Relaxed structures: WRu2Ga

In WRu2Ga, one Ga atom in 8 was replaced by Al or Sn. All runs used one cell of 32 atoms, in which the atoms and the lattice relaxed.

WRu2Ga (P4/mmm), relaxed in HSE06:
{"group": "P4/mmm", "cell": {"a": 2.979, "c": 6.273}, "sites": [["Ga", "1d", 0.5, 0.5, 0.5], ["Ru", "2g", 0, 0, 0.2591], ["W", "1c", 0.5, 0.5, 0]]}

Al substituting for Ga in WRu2Ga (P4/mmm), 1 in 8, relaxed in r2SCAN:
{"group": "I4/mmm", "cell": {"a": 8.441, "c": 12.612}, "sites": [["Al", "2a", 0, 0, 0], ["Ga", "2b", 0, 0, 0.5], ["Ga", "4c", 0, 0.5, 0], ["Ga", "8h", 0.2491, 0.2491, 0], ["Ru", "16n", 0, 0.2498, 0.1197], ["Ru", "16n", 0, 0.2501, 0.3803], ["W", "4d", 0, 0.5, 0.25], ["W", "4e", 0, 0, 0.2495], ["W", "8f", 0.25, 0.25, 0.25]]}

Al substituting for Ga in WRu2Ga (P4/mmm), 1 in 8, relaxed in PBEsol:
{"group": "I4/mmm", "cell": {"a": 8.386, "c": 12.641}, "sites": [["Al", "2a", 0, 0, 0], ["Ga", "2b", 0, 0, 0.5], ["Ga", "4c", 0, 0.5, 0], ["Ga", "8h", 0.2491, 0.2491, 0], ["Ru", "16n", 0, 0.25, 0.1194], ["Ru", "16n", 0, 0.2501, 0.3807], ["W", "4d", 0, 0.5, 0.25], ["W", "4e", 0, 0, 0.2494], ["W", "8f", 0.25, 0.25, 0.25]]}

Al substituting for Ga in WRu2Ga (P4/mmm), 1 in 8, relaxed in HSE06:
{"group": "I4/mmm", "cell": {"a": 8.427, "c": 12.529}, "sites": [["Al", "2a", 0, 0, 0], ["Ga", "2b", 0, 0, 0.5], ["Ga", "4c", 0, 0.5, 0], ["Ga", "8h", 0.2492, 0.2492, 0], ["Ru", "16n", 0, 0.2495, 0.1203], ["Ru", "16n", 0, 0.2502, 0.3796], ["W", "4d", 0, 0.5, 0.25], ["W", "4e", 0, 0, 0.2497], ["W", "8f", 0.25, 0.25, 0.25]]}

Sn substituting for Ga in WRu2Ga (P4/mmm), 1 in 8, relaxed in r2SCAN:
{"group": "I4/mmm", "cell": {"a": 8.43, "c": 12.822}, "sites": [["Ga", "2b", 0, 0, 0.5], ["Ga", "4c", 0, 0.5, 0], ["Ga", "8h", 0.2474, 0.2474, 0.5], ["Ru", "16n", 0, 0.2501, 0.3803], ["Ru", "16n", 0, 0.2538, 0.1207], ["Sn", "2a", 0, 0, 0], ["W", "4d", 0, 0.5, 0.25], ["W", "4e", 0, 0, 0.2523], ["W", "8f", 0.25, 0.25, 0.25]]}

Sn substituting for Ga in WRu2Ga (P4/mmm), 1 in 8, relaxed in PBEsol:
{"group": "I4/mmm", "cell": {"a": 8.359, "c": 12.901}, "sites": [["Ga", "2b", 0, 0, 0.5], ["Ga", "4c", 0, 0.5, 0], ["Ga", "8h", 0.2474, 0.2474, 0.5], ["Ru", "16n", 0, 0.25, 0.3804], ["Ru", "16n", 0, 0.2539, 0.1207], ["Sn", "2a", 0, 0, 0], ["W", "4d", 0, 0.5, 0.25], ["W", "4e", 0, 0, 0.2519], ["W", "8f", 0.25, 0.25, 0.25]]}

Sn substituting for Ga in WRu2Ga (P4/mmm), 1 in 8, relaxed in HSE06:
{"group": "I4/mmm", "cell": {"a": 8.426, "c": 12.699}, "sites": [["Ga", "2b", 0, 0, 0.5], ["Ga", "4c", 0, 0.5, 0], ["Ga", "8h", 0.2473, 0.2473, 0.5], ["Ru", "16n", 0, 0.2502, 0.3797], ["Ru", "16n", 0, 0.2534, 0.1212], ["Sn", "2a", 0, 0, 0], ["W", "4d", 0, 0.5, 0.25], ["W", "4e", 0, 0, 0.2525], ["W", "8f", 0.25, 0.25, 0.25]]}
